LiRbKAs (F-43m)

LiRbKAs was built from CsRbKAs (F-43m) by replacing Cs by Li.

We optimised the atoms and lattice with plane-wave HSE06 in VASP, keeping the symmetry. We then ran TASK (VASP) on the result. For comparison we relaxed it with r2SCAN (VASP) and the machine-learned potential PET-MAD-S 1.6.

Computing times, on virtual CPUs of a shared Intel Xeon server
Method | k-points | One run
HSE06 (VASP) | 4×4×4 | not given
r2SCAN (VASP) | 8×8×8 | not given
TASK (VASP) | 8×8×8 | not given
SCAN (GPAW) | 8×8×8 | 76 s on 2 CPUs
HSE12s (VASP) | 3×3×3 | not given
PET-MAD-S 1.6 | n/a | under 1 s on 1 CPU
One run is the wall time to compute the 4-atom cell from scratch, at fixed geometry with those k-points, plus any analysis of its bands, orbitals and charges, which differs between methods. Semilocal runs correct the energies, forces and stresses of HSE06 (VASP) and HSE12s (VASP) for a coarse k-mesh, and a single run's time leaves them out.

A machine-learned potential finds that this structure, once disturbed, distorts and gains at least 270 meV per atom. TASK is a meta-GGA for band gaps, whose exchange depends strongly on the kinetic energy density, with LDA correlation.

Band gap (eV): HSE06 gives 0.33, r2SCAN gives 0.31, TASK gives 1.42
Formation energy (eV/atom): HSE06 gives −0.103, r2SCAN gives −0.187, PET-MAD-S 1.6 gives −0.191
Volume per atom (Å³): HSE06 gives 32.60, r2SCAN gives 32.54, PET-MAD-S 1.6 gives 32.51
Highest phonon at Γ (cm⁻¹): PET-MAD-S 1.6 gives 146

In HSE06 the conduction edge is mainly As s and Li s.

At 0 K, PBEsol in the program Quantum ESPRESSO finds it unstable, with imaginary vibration at the zone centre (down to 90i cm⁻¹).

The crystal is cubic (F-43m). Its primitive cell in POSCAR format:
LiRbKAs
1.0
0 4.025 4.025
4.025 0 4.025
4.025 4.025 0
K As Rb Li
1 1 1 1
Direct
0.25 0.25 0.25
0.5 0.5 0.5
0.75 0.75 0.75
0 0 0